Computed properties of Hf3PtS2Se6 (P2/m)

The starting structure is that of HfSe2 (P-3m1), with 1/4 of the Se replaced by S and 1/4 of the Hf replaced by Pt in one ordered arrangement.

Method
HSE06+D3: hybrid DFT (VASP), gave the structure
r2SCAN+D3(BJ): meta-GGA DFT (VASP), relaxed for itself

Computing times, on virtual CPUs of a shared Intel Xeon server
Method | k-points | One run
HSE06+D3 (VASP) | 3×5×2 | 11 min on 16 CPUs
r2SCAN+D3(BJ) (VASP) | 4×7×2 | 3.7 min on 2 CPUs
r2SCAN+rVV10 (VASP) | 4×7×2 | 4.9 min on 2 CPUs
MN15-L (VASP) | 4×7×2 | 16 min on 4 CPUs
r2SCAN50 (VASP) | 2×4×1 | 5.2 min on 4 CPUs
One run is the wall time to compute the 12-atom cell from scratch, at fixed geometry with those k-points, plus any analysis of its bands, orbitals and charges, which differs between methods. Semilocal runs correct the energies, forces and stresses of HSE06+D3 (VASP) for a coarse k-mesh, and a single run's time leaves them out.

Spin-orbit coupling is left out of the properties listed below, though the crystal holds Pt. The formation energy's elemental references include the S8 molecule. HSE06+D3 (VASP): In tests on layered crystals, this functional mostly had a layer's own lattice within 1%, but put the layers 2 to 3% too far apart. The HSE06+D3 k-mesh is coarse, which can put its gap about 0.05 eV off.

Structure
data_Hf3PtS2Se6
_symmetry_space_group_name_H-M 'P2/m'
_symmetry_Int_Tables_number 10
_cell_length_a 6.3
_cell_length_b 3.681
_cell_length_c 12.377
_cell_angle_alpha 90
_cell_angle_beta 90.91
_cell_angle_gamma 90
loop_
_atom_site_label
_atom_site_fract_x
_atom_site_fract_y
_atom_site_fract_z
S1 0.3572 0 0.102
Se1 0.1616 0.5 0.371
Se2 0.8255 0.5 0.1258
Se3 0.3383 0 0.6278
Hf1 0 0 0
Hf2 0 0 0.5
Hf3 0.5 0.5 0.5
Pt1 0.5 0.5 0

Stability
At 0 K, the machine-learned potential PET-OMat-S+D3(BJ) finds it unstable, with imaginary vibration at the zone centre (down to 42i cm⁻¹).

Properties
Property | Method and value
Band gap (eV) | HSE06+D3 gives 0.88, r2SCAN+D3(BJ) gives 0.48
Formation energy (eV/atom) | r2SCAN+D3(BJ) gives −1.260
Volume per atom (Å³) | HSE06+D3 gives 23.91, r2SCAN+D3(BJ) gives 23.60

In HSE06+D3 the valence edge is mainly Se p. r2SCAN50 typically makes a semiconductor's gap 2.2 eV too wide. The hybrid r2SCAN50 in the program VASP disagrees on the band gap, giving 3.08 eV. LDA in the program GPAW disagrees on the band gap, giving 0.10 eV.